Relaxed structures: La2MnGa6

Films of La2MnGa6 with (111) faces were cut to different thicknesses. Each has the bulk's composition, and bare surfaces. Indices refer to the conventional cell of the ordered crystal (Fm-3m). The in-plane lattice was held at the bulk's, and all atoms relaxed.

The (111) surface of La2MnGa6 (Fm-3m), 5.1 Å film, spin-polarized, relaxed in PBEsol (GPAW):
9
Lattice="6.28 0 0 -3.14 5.4386 0 0 0 15.8829" pbc="T T F"
La 3.14 1.813 6.337
Ga 0 1.507 6.707
Ga -1.835 4.685 6.707
Ga 1.835 4.685 6.707
Mn 0 3.626 7.941
Ga 3.14 0.306 9.176
Ga 1.835 2.567 9.176
Ga 4.445 2.567 9.176
La 0 0 9.546
